Monoclinic Mn3Fe2Co from first principles

The starting structure is that of Fe (Im-3m), with 1/2 of the Fe replaced by Mn and 1/6 of the Fe replaced by Co in one ordered arrangement.

How was it computed?
We optimised the atoms and lattice with plane-wave PBEsol in VASP, keeping the symmetry. We then ran TM (VASP) on the result. For comparison we relaxed it with the machine-learned potential PET-OMat-S and r2SCAN (GPAW).

Computing times, on virtual CPUs of a shared Intel Xeon server
Method | k-points | One run
PBEsol (VASP) | 15×9×5 | not given
TM (VASP) | 15×9×5 | not given
r2SCAN (GPAW) | 15×9×5 | 18 min on 8 CPUs
PET-OMat-S | n/a | under 1 s on 1 CPU
PBEsol+DMFT (w2dynamics) | 14×10×6 | not given
One run is the wall time to compute the 6-atom cell from scratch, at fixed geometry with those k-points, plus any analysis of its bands, orbitals and charges, which differs between methods. DMFT's k-points and times are for primitive cells, which can have fewer atoms, and one run covers its bands and all the iterations of its loop.

The formation energy's elemental references include antiferromagnetic fcc Mn. TM is Tao and Mo's meta-GGA, which comes from an expansion of the density matrix. The density of states is a broadened average over interpolated bands, and can be 20% or more from the value at the Fermi level itself. The spins were started parallel, and another order may lie lower.

What does the calculation predict?
Formation energy (eV/atom): PBEsol gives 0.099, PET-OMat-S gives 0.073
Spin moment per atom (μB): PBEsol gives 1.45, TM gives 1.60, r2SCAN gives 3.02
Volume per atom (Å³): PBEsol gives 10.65, PET-OMat-S gives 11.12
Bulk modulus (GPa): PET-OMat-S gives 107
Density of states at E_F (states/eV per atom): PBEsol gives 1.54, TM gives 1.23, r2SCAN gives 0.57

It has no band gap in PBEsol, and the states at the Fermi level are mainly Mn d. The force field MEAM has no result, as it relaxes the crystal to another structure. Dynamical mean-field theory (PBEsol+DMFT in w2dynamics; U = 7.3 eV and J = 0.88 eV on Co d; U = 6.6 eV and J = 0.82 eV on Fe d; U = 6 eV and J = 0.76 eV on Mn d) describes the paramagnet at 600 K. Such results depend on U and J. The paramagnet is a bad metal, in which d electrons of Fe scatter too strongly to form quasiparticles, so it has no mass enhancement. It has unscreened d moments of up to 1.6 μB.

What is known of its stability?
At 0 K, PET-OMat-S finds no imaginary vibration in a supercell of 48 atoms. In PBEsol it is unstable against its elements.

Where are the atoms?
The crystal is monoclinic (Pm). Its primitive cell in POSCAR format:
Mn3Fe2Co
1.0
2.3968 0 0.0078
0 3.9245 0
0.0221 0 6.7943
Mn Fe Co
3 2 1
Direct
0.0033 0 0.9948
0.0044 0.5 0.5048
0.3416 0.5 0.8355
0.3296 0 0.3321
0.6597 0.5 0.1691
0.6615 0 0.6637